Computed properties of Mg2HfTiN4 (P1)

Mg2HfTiN4 was built from Mg2HfTiN4 (P2/m) by rearranging the Ti and Hf atoms into a pattern of space group P1.

The geometry is from HSE06 (VASP, 520 eV cutoff). Values from r2SCAN (VASP) follow a separate relaxation.

Computing times, on virtual CPUs of a shared Intel Xeon server
Method | k-points | One run
HSE06 (VASP) | 2×2×2 | 11 min on 16 CPUs
r2SCAN (VASP) | 3×3×3 | 3.6 min on 4 CPUs
r2SCAN+rVV10 (VASP) | 3×3×3 | 5.2 min on 2 CPUs
r2SCAN-L (VASP) | 3×3×3 | 6 min on 2 CPUs
One run is the wall time to compute the 24-atom cell from scratch, at fixed geometry with those k-points, plus any analysis of its bands, orbitals and charges, which differs between methods. Semilocal runs correct the energies, forces and stresses of HSE06 (VASP) for a coarse k-mesh, and a single run's time leaves them out.

The HSE06 k-mesh is coarse, which can put its gap about 0.1 eV off.

Property | Method and value
Band gap (eV) | HSE06 gives 1.90, r2SCAN gives 1.19
Formation energy (eV/atom) | HSE06 gives −1.540, r2SCAN gives −1.672
Volume per atom (Å³) | HSE06 gives 10.43, r2SCAN gives 10.50

In HSE06 the gap is nearly direct in this ordered cell; the valence edge is mainly N p; the conduction edge is mainly Ti d and Hf d.

At 0 K, the machine-learned potential PET-OMAD-S finds no imaginary vibration at the zone centre.

The crystal is triclinic (P1). Its primitive cell in fractional coordinates:
a, b, c = 6.177, 6.187, 6.904 Å; α, β, γ = 102.96°, 77.09°, 89.99°
N 0.4057 0.0678 0.3243
N 0.7311 0.7365 0.9996
N 0.076 0.4105 0.6672
N 0.9238 0.5802 0.3395
N 0.2651 0.2383 0.0073
N 0.5831 0.9166 0.6858
N 0.2613 0.7406 0.0161
N 0.5839 0.4154 0.6812
N 0.9291 0.0688 0.3401
N 0.4083 0.5815 0.3215
N 0.7341 0.2314 0.0017
N 0.0808 0.9068 0.6567
Mg 0.0004 0.9881 0.0063
Mg 0.3318 0.6643 0.6723
Mg 0.6648 0.3266 0.3316
Mg 0.9969 0.4934 0.0065
Mg 0.3319 0.1622 0.6744
Mg 0.6662 0.8258 0.331
Ti 0.1727 0.8356 0.3357
Ti 0.4912 0.5199 0.0077
Ti 0.4998 0.0123 0.0037
Hf 0.8293 0.1631 0.6734
Hf 0.8291 0.6633 0.6697
Hf 0.1689 0.331 0.3324